Relaxed structures: ScAuSi

One point defect at a time was put into ScAuSi: Sc vacancy (site 2 of 2); Au-on-Sc antisite (site 2 of 2); O interstitial. The perfect cell has 24 atoms. Its lattice was held, and the atoms relaxed.

ScAuSi (P-6m2), relaxed in r2SCAN (VASP):
{"group": "P-6m2", "cell": {"a": 4.223, "c": 6.879}, "sites": [["Au", "2i", "2/3", "1/3", 0.2148], ["Sc", "1a", 0, 0, 0], ["Sc", "1b", 0, 0, 0.5], ["Si", "2h", "1/3", "2/3", 0.2957]]}

ScAuSi (P-6m2), relaxed in PBEsol (Quantum ESPRESSO):
{"group": "P-6m2", "cell": {"a": 4.208, "c": 6.737}, "sites": [["Au", "2i", "2/3", "1/3", 0.2162], ["Sc", "1a", 0, 0, 0], ["Sc", "1b", 0, 0, 0.5], ["Si", "2h", "1/3", "2/3", 0.2924]]}

A neutral Sc vacancy (site 2 of 2) in ScAuSi (P-6m2), 24-atom cell, relaxed in r2SCAN (VASP):
{"group": "Fmm2", "cell": {"a": 8.446, "b": 13.758, "c": 14.628}, "sites": [["Au", "8c", 0, 0.1393, 0.0838], ["Au", "8c", 0, 0.1425, 0.5822], ["Au", "16e", 0.2484, 0.1404, 0.3337], ["Sc", "4a", 0, 0, 0.2482], ["Sc", "8b", 0.25, 0.25, 0.0008], ["Sc", "8c", 0, 0.2455, 0.7489], ["Sc", "8d", 0.2474, 0, 0.0008], ["Si", "8c", 0, 0.0961, 0.913], ["Si", "8c", 0, 0.0992, 0.4168], ["Si", "16e", 0.2436, 0.0949, 0.6686]]}

A neutral Sc vacancy (site 2 of 2) in ScAuSi (P-6m2), 24-atom cell, relaxed in PBEsol (Quantum ESPRESSO):
{"group": "Fmm2", "cell": {"a": 8.416, "b": 13.474, "c": 14.578}, "sites": [["Au", "8c", 0, 0.1393, 0.0839], ["Au", "8c", 0, 0.1417, 0.5825], ["Au", "16e", 0.2489, 0.1389, 0.3334], ["Sc", "4a", 0, 0, 0.2479], ["Sc", "8b", 0.25, 0.25, 0.0003], ["Sc", "8c", 0, 0.2465, 0.7493], ["Sc", "8d", 0.247, 0, 0.001], ["Si", "8c", 0, 0.0982, 0.9137], ["Si", "8c", 0, 0.1004, 0.417], ["Si", "16e", 0.244, 0.0965, 0.6682]]}

A neutral Au-on-Sc antisite (site 2 of 2) in ScAuSi (P-6m2), 24-atom cell, relaxed in r2SCAN (VASP):
{"group": "Fmm2", "cell": {"a": 8.446, "b": 13.758, "c": 14.628}, "sites": [["Au", "4a", 0, 0, 0.761], ["Au", "8c", 0, 0.142, 0.5805], ["Au", "8c", 0, 0.1438, 0.0846], ["Au", "16e", 0.2458, 0.1411, 0.3332], ["Sc", "4a", 0, 0, 0.2457], ["Sc", "8b", 0.25, 0.25, 0.4999], ["Sc", "8c", 0, 0.2452, 0.7487], ["Sc", "8d", 0.2416, 0, 0.0005], ["Si", "8c", 0, 0.0947, 0.4164], ["Si", "8c", 0, 0.1048, 0.916], ["Si", "16e", 0.2459, 0.096, 0.6668]]}

A neutral Au-on-Sc antisite (site 2 of 2) in ScAuSi (P-6m2), 24-atom cell, relaxed in PBEsol (Quantum ESPRESSO):
{"group": "Fmm2", "cell": {"a": 8.416, "b": 13.474, "c": 14.578}, "sites": [["Au", "4a", 0, 0, 0.7541], ["Au", "8c", 0, 0.141, 0.5815], ["Au", "8c", 0, 0.1439, 0.0846], ["Au", "16e", 0.2469, 0.1391, 0.3333], ["Sc", "4a", 0, 0, 0.2459], ["Sc", "8b", 0.25, 0.25, 0.4994], ["Sc", "8c", 0, 0.2458, 0.7501], ["Sc", "8d", 0.242, 0, 0.0013], ["Si", "8c", 0, 0.097, 0.4169], ["Si", "8c", 0, 0.1041, 0.9162], ["Si", "16e", 0.2474, 0.0984, 0.6668]]}

A neutral O interstitial in ScAuSi (P-6m2), 24-atom cell, relaxed in r2SCAN (VASP) (doubtful: the cell, or its vacuum, may be too small for this result):
25
Lattice="-4.2228 0 -6.8789 4.2228 0 -6.8789 4.2228 -7.3141 0" pbc="T T T"
Sc 0.009 -0.145 -10.354
Sc 2.19 -3.495 -10.323
Au 2.102 -6.133 -8.847
Au 6.361 -6.133 -8.847
Si 4.232 -4.86 -8.652
Au 0.009 -2.426 -8.672
Au 4.232 -2.415 -8.418
Si -2.083 -1.206 -8.196
Si 2.101 -1.206 -8.196
Sc 4.232 -7.052 -6.858
Sc 0.009 -6.956 -6.895
Sc 2.02 -4.011 -6.874
Sc 6.443 -4.011 -6.874
O 0.009 -4.792 -6.658
Si -2.104 -1.207 -5.591
Si 2.122 -1.207 -5.591
Au 4.232 -2.407 -5.309
Au 0.009 -2.35 -5.107
Au 2.129 -6.161 -4.881
Au 6.334 -6.161 -4.881
Si 0.009 -4.869 -4.867
Si 4.232 -4.839 -4.946
Sc 2.05 -3.495 -3.444
Sc 0.009 -0.214 -3.381
Si 4.232 -4.861 -2.416

A neutral O interstitial in ScAuSi (P-6m2), 24-atom cell, relaxed in PBEsol (Quantum ESPRESSO) (doubtful: the cell, or its vacuum, may be too small for this result):
25
Lattice="-4.2082 0 -6.7368 4.2082 0 -6.7368 4.2082 -7.2888 0" pbc="T T T"
Sc 2.168 -3.46 -10.11
Sc 0.009 -0.184 -10.134
Au 2.099 -6.103 -8.666
Au 6.335 -6.103 -8.666
Si 4.217 -4.834 -8.531
Au 0.009 -2.425 -8.41
Au 4.217 -2.414 -8.2
Si -2.085 -1.192 -8.058
Si 2.102 -1.192 -8.058
Sc 4.217 -7.037 -6.729
Sc 0.009 -6.94 -6.741
Sc 2.003 -4.003 -6.73
Sc 6.431 -4.003 -6.73
O 0.009 -4.802 -6.542
Si -2.102 -1.189 -5.44
Si 2.119 -1.189 -5.44
Au 4.217 -2.406 -5.234
Au 0.009 -2.355 -5.081
Si 4.217 -4.82 -4.878
Au 2.125 -6.127 -4.774
Au 6.308 -6.127 -4.774
Si 0.009 -4.846 -4.713
Sc 2.058 -3.46 -3.373
Sc 0.009 -0.242 -3.32
Si 4.217 -4.841 -2.337
